Relaxed structures: Cd3Zn3S4Se2

In Cd3Zn3S4Se2, every Zn atom was replaced by Be, Mg or Hg. Each began in the structure of Cd3Zn3S4Se2, and the atoms and the lattice relaxed within its symmetry.

Cd3Mg3S4Se2 (P3m1), relaxed in PBE (Quantum ESPRESSO):
{"group": "P3m1", "cell": {"a": 4.179, "c": 20.471}, "sites": [["Cd", "1a", 0, 0, 0.8359], ["Cd", "1b", "1/3", "2/3", 0.0038], ["Cd", "1c", "2/3", "1/3", 0.3265], ["Mg", "1a", 0, 0, 0.1668], ["Mg", "1b", "1/3", "2/3", 0.5053], ["Mg", "1c", "2/3", "1/3", 0.6614], ["S", "1a", 0, 0, 0.0464], ["S", "1b", "1/3", "2/3", 0.8784], ["S", "1c", "2/3", "1/3", 0.2012], ["S", "1c", "2/3", "1/3", 0.5409], ["Se", "1a", 0, 0, 0.7049], ["Se", "1b", "1/3", "2/3", 0.3785]]}
